Relaxed structures: VMoN2

Films of VMoN2 with (11-20) faces were cut to different thicknesses. Each has the bulk's composition, and bare surfaces. The in-plane lattice was held at the bulk's, and all atoms relaxed.

The (11-20) surface of VMoN2 (P-6m2), 4.2 Å film, relaxed in PBEsol:
24
Lattice="10.8986 0 0 0 4.8137 0 0 0 15.7792" pbc="T T F"
N 2.607 0.956 6.551
N 8.292 0.956 6.551
Mo 4.058 2.378 6.645
Mo 6.84 2.378 6.645
N 0 3.823 6.563
N 5.449 3.928 6.565
V 1.324 2.42 6.716
V 9.575 2.42 6.716
Mo 4.024 0.001 7.89
Mo 6.874 0.001 7.89
N 0 1.544 7.89
N 5.449 1.557 7.89
N 2.583 3.279 7.89
N 8.315 3.279 7.89
V 1.295 4.793 7.89
V 9.604 4.793 7.89
V 1.324 2.42 9.064
Mo 4.058 2.378 9.134
Mo 6.84 2.378 9.134
V 9.575 2.42 9.064
N 2.607 0.956 9.228
N 8.292 0.956 9.228
N 0 3.823 9.216
N 5.449 3.928 9.214

The (11-20) surface of VMoN2 (P-6m2), 5.6 Å film, relaxed in PBEsol:
32
Lattice="10.8986 0 0 0 4.8137 0 0 0 17.1688" pbc="T T F"
N 5.449 3.92 6.537
N 2.602 0.948 6.568
N 8.297 0.948 6.568
N 0 3.808 6.606
Mo 4.046 2.404 6.724
Mo 6.853 2.404 6.724
V 1.315 2.407 6.811
V 9.584 2.407 6.811
V 1.305 0.006 7.759
Mo 4.031 0.001 7.801
Mo 6.867 0.001 7.801
V 9.594 0.006 7.759
N 0 1.551 7.901
N 5.449 1.555 7.893
N 2.571 3.258 7.885
N 8.327 3.258 7.885
N 2.571 0.851 9.284
N 8.327 0.851 9.284
N 0 3.958 9.268
N 5.449 3.962 9.276
V 1.305 2.413 9.409
Mo 4.031 2.408 9.368
Mo 6.867 2.408 9.368
V 9.594 2.413 9.409
V 1.315 0 10.357
V 9.584 0 10.357
Mo 4.046 4.811 10.445
Mo 6.853 4.811 10.445
N 0 1.401 10.563
N 5.449 1.513 10.632
N 2.602 3.355 10.6
N 8.297 3.355 10.6

The (11-20) surface of VMoN2 (P-6m2), 6.9 Å film, relaxed in PBEsol:
40
Lattice="10.8986 0 0 0 4.8137 0 0 0 18.5584" pbc="T T F"
N 5.449 3.919 6.507
N 2.59 0.939 6.574
N 8.309 0.939 6.574
Mo 4.045 2.428 6.635
Mo 6.854 2.428 6.635
N 0 3.822 6.616
V 1.31 2.389 6.748
V 9.588 2.389 6.748
Mo 4.023 0.008 7.788
Mo 6.875 0.008 7.788
N 5.449 1.6 7.85
V 1.297 4.801 7.805
V 9.601 4.801 7.805
N 0 1.566 7.904
N 2.583 3.232 7.877
N 8.316 3.232 7.877
N 2.615 0.788 9.279
N 8.284 0.788 9.279
V 1.311 2.406 9.279
Mo 4.035 2.413 9.279
Mo 6.863 2.413 9.279
V 9.587 2.406 9.279
N 0 4.016 9.279
N 5.449 4.039 9.279
N 0 1.566 10.654
N 5.449 1.6 10.709
N 2.583 3.232 10.681
N 8.316 3.232 10.681
Mo 4.023 0.008 10.77
Mo 6.875 0.008 10.77
V 1.297 4.801 10.753
V 9.601 4.801 10.753
V 1.31 2.389 11.81
V 9.588 2.389 11.81
Mo 4.045 2.428 11.923
Mo 6.854 2.428 11.923
N 0 3.822 11.943
N 2.59 0.939 11.985
N 8.309 0.939 11.985
N 5.449 3.919 12.052
